EuSmB4C8 (P4/mmm)

The starting structure is that of SrSmB12 (P4/mmm), with Sr replaced by Eu, and the B on one of its sites replaced by C.

Method
VASP relaxed the atoms and the lattice in PBE+U, with PBE PAW potentials (B, C, Sm_3, Eu), a 520 eV cutoff, Gaussian smearing of 0.1 eV, U = 6 eV on Eu f and 6×6×4 k-points along the computed cell's own vectors. The spins are collinear and spin–orbit coupling is left out, so no moment has an orbital part. An atom's moment is the part within a sphere round it, so the atoms' moments needn't add up to the cell's. In a test, a search of spin orders like the one below ended with antiparallel spins for three in four known antiferromagnets, and with parallel ones for seven in eight ferromagnets.

Computing times, on virtual CPUs of a shared Intel Xeon server
Method | k-points | Work | Runs | Total CPU time
PBE+U (VASP) | 6×6×4 | 1 cell of 14 atoms, relaxed | 9 | 26 h
A total includes any relaxation, mostly from another method's geometry, and further runs for band edges, spin states, other properties or references, whose cells and meshes can differ.

A machine-learned potential finds that the relaxed structure, once disturbed, distorts and gains about 668 meV per atom or more. The 4f electrons of Sm are frozen in the core, as in Sm³⁺, so no computed moment includes theirs. By Hund's rules the free ion has 0.71 μB, from spin and orbit together, and a crystal's field can lower that. The PBE+U formation energy is against the pure elements, each relaxed by the same method, and has no fitted corrections. In a test on known compounds, such values lay typically 0.05 eV per atom from measured enthalpies, and over 0.18 in one case of ten.

Structure
The crystal is tetragonal, P4/mmm (No. 123), with a = 4.426 Å, c = 7.267 Å. These and the sites are of the conventional cell, and the computed one has 14 atoms.

Element | Site | Position | Spin moment in PBE+U, without the 4f electrons of Sm (μB)
B | 2h | 1/2, 1/2, 0.3787 | 0.00
B | 2h | 1/2, 1/2, 0.1177 | 0.00
C | 8t | 0.1521, 1/2, 0.2435 | −0.01
Sm | 1a | 0, 0, 0 | 0.02
Eu | 1b | 0, 0, 1/2 | 6.72

Results
Property | Method and value
Net spin moment of the 14-atom cell, without the 4f electrons of Sm | PBE+U gives 6.96 μB
Formation energy | PBE+U gives 0.963 eV/atom
Volume | PBE+U gives 10.17 Å³ per atom

In PBE+U the state given has parallel spins, and no gap or one of under 0.1 eV. Its spins started with sizes of 7 μB on Eu. The crystal was first relaxed from a start with parallel spins, and two other patterns of signs were then tried at that geometry. The first state is the one given. The nearest other had antiparallel spins that cancel, and lay within 1 meV per atom of Eu of it, above or below. So small a difference leaves the true order open. The relaxation kept the symmetry of the atoms and their starting spins. Any distortions of under 0.02 Å were then averaged out.

As the formation energy is positive, the crystal is unstable against its elements in this method.